Relaxed structures: InAl2C

Hydrostatic pressure was applied to InAl2C. The atoms and the lattice relaxed at each pressure.

InAl2C (P63/mmc), relaxed in PBEsol+D3(BJ) (GPAW):
{"group": "P6_3/mmc", "cell": {"a": 3.097, "c": 13.726}, "sites": [["Al", "4f", "1/3", "2/3", 0.5751], ["C", "2a", 0, 0, 0], ["In", "2c", "1/3", "2/3", 0.25]]}

InAl2C (P63/mmc), relaxed in OFR2 (VASP):
{"group": "P6_3/mmc", "cell": {"a": 3.129, "c": 13.89}, "sites": [["Al", "4f", "1/3", "2/3", 0.5743], ["C", "2a", 0, 0, 0], ["In", "2c", "1/3", "2/3", 0.25]]}

InAl2C (P63/mmc), relaxed in r2SCAN+rVV10 (VASP):
{"group": "P6_3/mmc", "cell": {"a": 3.12, "c": 13.899}, "sites": [["Al", "4f", "1/3", "2/3", 0.5739], ["C", "2a", 0, 0, 0], ["In", "2c", "1/3", "2/3", 0.25]]}

InAl2C (P63/mmc), relaxed in optB88-vdW (SIESTA):
{"group": "P6_3/mmc", "cell": {"a": 3.179, "c": 14.099}, "sites": [["Al", "4f", "1/3", "2/3", 0.5743], ["C", "2a", 0, 0, 0], ["In", "2c", "1/3", "2/3", 0.25]]}

InAl2C (P63/mmc), at 2 GPa, relaxed in r2SCAN (VASP):
{"group": "P6_3/mmc", "cell": {"a": 3.109, "c": 13.838}, "sites": [["Al", "4f", "1/3", "2/3", 0.574], ["C", "2a", 0, 0, 0], ["In", "2c", "1/3", "2/3", 0.25]]}

InAl2C (P63/mmc), at 2 GPa, relaxed in PBEsol (VASP):
{"group": "P6_3/mmc", "cell": {"a": 3.108, "c": 13.8}, "sites": [["Al", "4f", "1/3", "2/3", 0.5746], ["C", "2a", 0, 0, 0], ["In", "2c", "1/3", "2/3", 0.25]]}

InAl2C (P63/mmc), at 2 GPa, relaxed in PBEsol+D3(BJ) (GPAW):
{"group": "P6_3/mmc", "cell": {"a": 3.081, "c": 13.636}, "sites": [["Al", "4f", "1/3", "2/3", 0.5754], ["C", "2a", 0, 0, 0], ["In", "2c", "1/3", "2/3", 0.25]]}

InAl2C (P63/mmc), at 2 GPa, relaxed in OFR2 (VASP):
{"group": "P6_3/mmc", "cell": {"a": 3.112, "c": 13.789}, "sites": [["Al", "4f", "1/3", "2/3", 0.5746], ["C", "2a", 0, 0, 0], ["In", "2c", "1/3", "2/3", 0.25]]}

InAl2C (P63/mmc), at 2 GPa, relaxed in r2SCAN+rVV10 (VASP):
{"group": "P6_3/mmc", "cell": {"a": 3.104, "c": 13.804}, "sites": [["Al", "4f", "1/3", "2/3", 0.5742], ["C", "2a", 0, 0, 0], ["In", "2c", "1/3", "2/3", 0.25]]}

InAl2C (P63/mmc), at 2 GPa, relaxed in optB88-vdW (SIESTA):
{"group": "P6_3/mmc", "cell": {"a": 3.159, "c": 13.982}, "sites": [["Al", "4f", "1/3", "2/3", 0.5747], ["C", "2a", 0, 0, 0], ["In", "2c", "1/3", "2/3", 0.25]]}

InAl2C (P63/mmc), at 4 GPa, relaxed in r2SCAN (VASP):
{"group": "P6_3/mmc", "cell": {"a": 3.093, "c": 13.748}, "sites": [["Al", "4f", "1/3", "2/3", 0.5743], ["C", "2a", 0, 0, 0], ["In", "2c", "1/3", "2/3", 0.25]]}

InAl2C (P63/mmc), at 4 GPa, relaxed in PBEsol (VASP):
{"group": "P6_3/mmc", "cell": {"a": 3.092, "c": 13.707}, "sites": [["Al", "4f", "1/3", "2/3", 0.5749], ["C", "2a", 0, 0, 0], ["In", "2c", "1/3", "2/3", 0.25]]}

InAl2C (P63/mmc), at 4 GPa, relaxed in PBEsol+D3(BJ) (GPAW):
{"group": "P6_3/mmc", "cell": {"a": 3.067, "c": 13.552}, "sites": [["Al", "4f", "1/3", "2/3", 0.5757], ["C", "2a", 0, 0, 0], ["In", "2c", "1/3", "2/3", 0.25]]}

InAl2C (P63/mmc), at 4 GPa, relaxed in OFR2 (VASP):
{"group": "P6_3/mmc", "cell": {"a": 3.097, "c": 13.698}, "sites": [["Al", "4f", "1/3", "2/3", 0.575], ["C", "2a", 0, 0, 0], ["In", "2c", "1/3", "2/3", 0.25]]}

InAl2C (P63/mmc), at 4 GPa, relaxed in r2SCAN+rVV10 (VASP):
{"group": "P6_3/mmc", "cell": {"a": 3.088, "c": 13.716}, "sites": [["Al", "4f", "1/3", "2/3", 0.5745], ["C", "2a", 0, 0, 0], ["In", "2c", "1/3", "2/3", 0.25]]}

InAl2C (P63/mmc), at 4 GPa, relaxed in optB88-vdW (SIESTA):
{"group": "P6_3/mmc", "cell": {"a": 3.14, "c": 13.873}, "sites": [["Al", "4f", "1/3", "2/3", 0.5751], ["C", "2a", 0, 0, 0], ["In", "2c", "1/3", "2/3", 0.25]]}

InAl2C (P63/mmc), at 6 GPa, relaxed in r2SCAN (VASP):
{"group": "P6_3/mmc", "cell": {"a": 3.079, "c": 13.665}, "sites": [["Al", "4f", "1/3", "2/3", 0.5746], ["C", "2a", 0, 0, 0], ["In", "2c", "1/3", "2/3", 0.25]]}

InAl2C (P63/mmc), at 6 GPa, relaxed in PBEsol (VASP):
{"group": "P6_3/mmc", "cell": {"a": 3.077, "c": 13.623}, "sites": [["Al", "4f", "1/3", "2/3", 0.5752], ["C", "2a", 0, 0, 0], ["In", "2c", "1/3", "2/3", 0.25]]}

InAl2C (P63/mmc), at 6 GPa, relaxed in PBEsol+D3(BJ) (GPAW):
{"group": "P6_3/mmc", "cell": {"a": 3.053, "c": 13.474}, "sites": [["Al", "4f", "1/3", "2/3", 0.576], ["C", "2a", 0, 0, 0], ["In", "2c", "1/3", "2/3", 0.25]]}

InAl2C (P63/mmc), at 6 GPa, relaxed in OFR2 (VASP):
{"group": "P6_3/mmc", "cell": {"a": 3.082, "c": 13.61}, "sites": [["Al", "4f", "1/3", "2/3", 0.5753], ["C", "2a", 0, 0, 0], ["In", "2c", "1/3", "2/3", 0.25]]}

InAl2C (P63/mmc), at 6 GPa, relaxed in r2SCAN+rVV10 (VASP):
{"group": "P6_3/mmc", "cell": {"a": 3.074, "c": 13.635}, "sites": [["Al", "4f", "1/3", "2/3", 0.5748], ["C", "2a", 0, 0, 0], ["In", "2c", "1/3", "2/3", 0.25]]}

InAl2C (P63/mmc), at 6 GPa, relaxed in optB88-vdW (SIESTA):
{"group": "P6_3/mmc", "cell": {"a": 3.123, "c": 13.778}, "sites": [["Al", "4f", "1/3", "2/3", 0.5754], ["C", "2a", 0, 0, 0], ["In", "2c", "1/3", "2/3", 0.25]]}
